In4Al3N6Sb (R3m)

This crystal was modelled from In4Al3As6Sb (R3m; itself made from InAs by substitution) by replacing As by N.

How was it computed?
We optimised the atoms and lattice with plane-wave r2SCAN in VASP, keeping the symmetry. For comparison we relaxed it with PBEsol (VASP), the machine-learned potential PET-OMAD-S and SOGGA (VASP).

Computing times, on virtual CPUs of a shared AMD EPYC server
Method | k-points | One run
r2SCAN (VASP) | 10×10×10 | 7.9 min on 16 CPUs
PBEsol (VASP) | 10×10×10 | 6.8 min on 12 CPUs
SOGGA (VASP) | 10×10×10 | 4.5 min on 16 CPUs
HSE06 (VASP) | 5×5×5 | 2 h on 16 CPUs
PET-OMAD-S | n/a | under 1 s on 1 CPU
One run is the wall time to compute the 14-atom cell from scratch, at fixed geometry with those k-points, plus any analysis of its bands, orbitals and charges, which differs between methods.

An atom moved by 1.2 Å as the cell relaxed, so its bonds may not be those that it was built with. SOGGA is a GGA for solids, which keeps the gradient expansion to second order. The density of states is a broadened average over interpolated bands, and can be 20% or more from the value at the Fermi level itself.

Where are the atoms?
The crystal is trigonal (R3m). Its primitive cell in extended XYZ format, in Å:
14
Lattice="-3.3515 0 0 1.6758 -2.9025 0 1.6758 0.9675 22.3529" pbc="T T T"
Al 0 0 18.269
Al 0 0 6.808
Al 0 -1.935 1.365
N 0 0 0.81
N 0 0 20.128
N 0 -1.935 11.649
N 0 0 8.657
N -1.676 -0.967 6.251
N 0 -1.935 3.212
In 0 -1.935 20.99
In 1.676 -0.967 12.538
In 0 -1.935 9.517
In -1.676 -0.967 4.078
Sb 1.676 -0.968 15.434

What does the calculation predict?
Method | Formation energy (eV/atom) | Volume per atom (Å³) | Density of states within 0.4 eV of E_F (states/eV per atom)
r2SCAN | −0.402 | 15.53 | 0.08
PBEsol | −0.325 | 15.33 | 0.11
PET-OMAD-S | −0.318 | 15.32 | n/a
SOGGA | −0.297 | 15.16 | 0.12

It has no band gap in r2SCAN. With 13×13×13 k-points in place of 10×10×10, r2SCAN gives a density of states within 0.4 eV of E_F of 0.10 states/eV per atom.

What is known of its stability?
At 0 K, PET-OMAD-S finds it unstable against strain.